Relaxed structures: Pt2CuIn4

Films of Pt2CuIn4 with (11-20) faces were cut to different thicknesses. Each has the bulk's composition, and bare surfaces. Indices refer to the conventional cell of the ordered crystal (R-3m). The in-plane lattice was held at the bulk's, and all atoms relaxed.

The (11-20) surface of Pt2CuIn4 (R-3m), 4.3 Å film, relaxed in r2SCAN:
14
Lattice="9.3656 -0.0056 0 -1.9836 7.2055 0 0 0 15.1433" pbc="T T F"
In 3.233 2.142 6.349
In 4.149 5.058 6.349
In 7.725 1.001 6.599
Cu -0.992 3.603 6.597
In -0.343 6.198 6.599
Pt 5.848 2.939 6.658
Pt 1.534 4.26 6.658
Cu 0 0 8.547
Pt 2.525 0.658 8.486
In 0.649 2.596 8.544
In 6.733 4.604 8.544
Pt 4.857 6.542 8.486
In 5.141 1.455 8.794
In 2.241 5.745 8.794

The (11-20) surface of Pt2CuIn4 (R-3m), 4.3 Å film, relaxed in PBEsol:
14
Lattice="9.315 -0.0049 0 -1.9723 7.1646 0 0 0 15.1433" pbc="T T F"
In 3.209 2.13 6.37
In 4.134 5.029 6.37
In 7.702 0.991 6.63
Pt 5.822 2.915 6.635
Cu -0.986 3.582 6.564
Pt 1.521 4.244 6.635
In -0.36 6.168 6.63
Pt 2.507 0.662 8.509
In 0.627 2.586 8.514
In 6.716 4.574 8.514
Pt 4.835 6.498 8.509
Cu 0 0 8.579
In 5.12 1.447 8.773
In 2.223 5.712 8.773

The (11-20) surface of Pt2CuIn4 (R-3m), 6.4 Å film, relaxed in r2SCAN:
21
Lattice="9.3656 -0.0056 0 -1.9836 7.2055 0 0 0 17.2865" pbc="T T F"
In 3.188 2.127 6.357
In 4.194 5.073 6.357
In 7.727 0.982 6.644
Pt 5.868 2.958 6.553
Cu -0.992 3.603 6.618
Pt 1.514 4.242 6.553
In -0.345 6.218 6.644
Cu 0 0 8.643
Pt 2.515 0.695 8.643
In 5.155 1.46 8.643
In 0.631 2.713 8.643
In 6.751 4.487 8.643
In 2.227 5.74 8.643
Pt 4.867 6.505 8.643
In 7.727 0.982 10.643
In -0.345 6.218 10.643
Pt 5.868 2.958 10.734
Cu -0.992 3.603 10.669
Pt 1.514 4.242 10.734
In 3.188 2.127 10.93
In 4.194 5.073 10.93

The (11-20) surface of Pt2CuIn4 (R-3m), 6.4 Å film, relaxed in PBEsol:
21
Lattice="9.315 -0.0049 0 -1.9723 7.1646 0 0 0 17.2865" pbc="T T F"
In 3.173 2.121 6.38
In 4.17 5.039 6.38
Pt 5.842 2.937 6.553
Cu -0.986 3.582 6.615
Pt 1.501 4.223 6.553
In 7.704 0.979 6.664
In -0.361 6.18 6.664
Cu 0 0 8.643
Pt 2.499 0.701 8.643
In 5.137 1.447 8.643
In 0.618 2.706 8.643
In 6.725 4.454 8.643
In 2.206 5.713 8.643
Pt 4.844 6.459 8.643
In 7.704 0.979 10.622
In -0.361 6.18 10.622
Pt 5.842 2.937 10.733
Cu -0.986 3.582 10.671
Pt 1.501 4.223 10.733
In 3.173 2.121 10.907
In 4.17 5.039 10.907

The (11-20) surface of Pt2CuIn4 (R-3m), 8.6 Å film, relaxed in r2SCAN:
28
Lattice="9.3656 -0.0056 0 -1.9836 7.2055 0 0 0 19.4298" pbc="T T F"
In 3.201 2.157 6.361
In 4.181 5.042 6.361
In 7.821 1.011 6.644
Pt 5.887 2.958 6.573
Cu -0.992 3.603 6.631
Pt 1.495 4.242 6.573
In -0.439 6.189 6.644
Pt 2.498 0.705 8.553
Pt 4.884 6.495 8.553
Cu 0 0 8.696
In 5.197 1.441 8.651
In 0.651 2.75 8.709
In 6.731 4.45 8.709
In 2.185 5.759 8.651
In 7.723 0.847 10.721
Cu -0.992 3.603 10.734
In -0.341 6.353 10.721
In 3.177 2.156 10.778
In 4.205 5.044 10.778
Pt 5.876 2.892 10.876
Pt 1.506 4.308 10.876
Cu 0 0 12.799
In 0.553 2.586 12.786
In 6.829 4.614 12.786
Pt 2.487 0.639 12.857
Pt 4.895 6.561 12.857
In 5.173 1.44 13.069
In 2.209 5.76 13.069

The (11-20) surface of Pt2CuIn4 (R-3m), 8.6 Å film, relaxed in PBEsol:
28
Lattice="9.315 -0.0049 0 -1.9723 7.1646 0 0 0 19.4298" pbc="T T F"
In 3.184 2.147 6.381
In 4.159 5.013 6.381
Pt 5.86 2.938 6.575
Cu -0.986 3.582 6.63
Pt 1.483 4.221 6.575
In 7.794 1.005 6.666
In -0.452 6.154 6.666
Pt 2.482 0.704 8.562
Pt 4.861 6.456 8.562
Cu 0 0 8.707
In 5.172 1.434 8.655
In 0.637 2.737 8.708
In 6.706 4.422 8.708
In 2.171 5.726 8.655
In 7.692 0.84 10.722
Cu -0.986 3.582 10.722
In -0.349 6.32 10.722
In 3.157 2.143 10.775
In 4.186 5.016 10.775
Pt 5.847 2.873 10.868
Pt 1.496 4.286 10.868
Cu 0 0 12.8
In 0.534 2.572 12.764
In 6.808 4.588 12.764
Pt 2.469 0.639 12.854
Pt 4.874 6.521 12.854
In 5.145 1.43 13.049
In 2.198 5.729 13.049

The (11-20) surface of Pt2CuIn4 (R-3m), 10.7 Å film, relaxed in r2SCAN:
35
Lattice="9.3656 -0.0056 0 -1.9836 7.2055 0 0 0 21.5731" pbc="T T F"
In 3.199 2.149 6.364
In 4.183 5.051 6.364
Pt 5.881 2.949 6.546
Pt 1.502 4.251 6.546
In 7.805 0.991 6.626
Cu -0.992 3.603 6.591
In -0.423 6.209 6.626
Pt 2.49 0.691 8.573
In 5.188 1.438 8.639
In 2.194 5.762 8.639
Pt 4.892 6.508 8.573
Cu 0 0 8.709
In 0.633 2.738 8.661
In 6.749 4.462 8.661
In 7.746 0.827 10.787
In 3.152 2.159 10.787
Pt 5.911 2.908 10.787
Cu -0.992 3.603 10.787
Pt 1.471 4.291 10.787
In 4.23 5.041 10.787
In -0.364 6.373 10.787
Cu 0 0 12.864
In 5.188 1.438 12.934
In 0.633 2.738 12.912
In 6.749 4.462 12.912
In 2.194 5.762 12.934
Pt 2.49 0.691 13
Pt 4.892 6.508 13
In 7.805 0.991 14.947
In -0.423 6.209 14.947
Pt 5.881 2.949 15.027
Cu -0.992 3.603 14.982
Pt 1.502 4.251 15.027
In 3.199 2.149 15.209
In 4.183 5.051 15.209

The (11-20) surface of Pt2CuIn4 (R-3m), 10.7 Å film, relaxed in PBEsol:
35
Lattice="9.315 -0.0049 0 -1.9723 7.1646 0 0 0 21.5731" pbc="T T F"
In 3.181 2.141 6.396
In 4.161 5.019 6.396
Pt 5.855 2.93 6.559
Cu -0.986 3.582 6.597
Pt 1.488 4.23 6.559
In 7.779 0.988 6.657
In -0.437 6.172 6.657
Pt 2.474 0.691 8.588
In 5.164 1.429 8.65
In 2.179 5.731 8.65
Pt 4.869 6.468 8.588
Cu 0 0 8.723
In 0.614 2.725 8.672
In 6.728 4.435 8.672
In 7.717 0.828 10.787
In 3.137 2.146 10.787
Pt 5.879 2.893 10.787
Cu -0.986 3.582 10.787
Pt 1.463 4.266 10.787
In 4.206 5.013 10.787
In -0.374 6.331 10.787
Cu 0 0 12.85
In 5.164 1.429 12.924
In 0.614 2.725 12.901
In 6.728 4.435 12.901
In 2.179 5.731 12.924
Pt 2.474 0.691 12.985
Pt 4.869 6.468 12.985
In 7.779 0.988 14.916
In -0.437 6.172 14.916
Pt 5.855 2.93 15.014
Cu -0.986 3.582 14.976
Pt 1.488 4.23 15.014
In 3.181 2.141 15.177
In 4.161 5.019 15.177
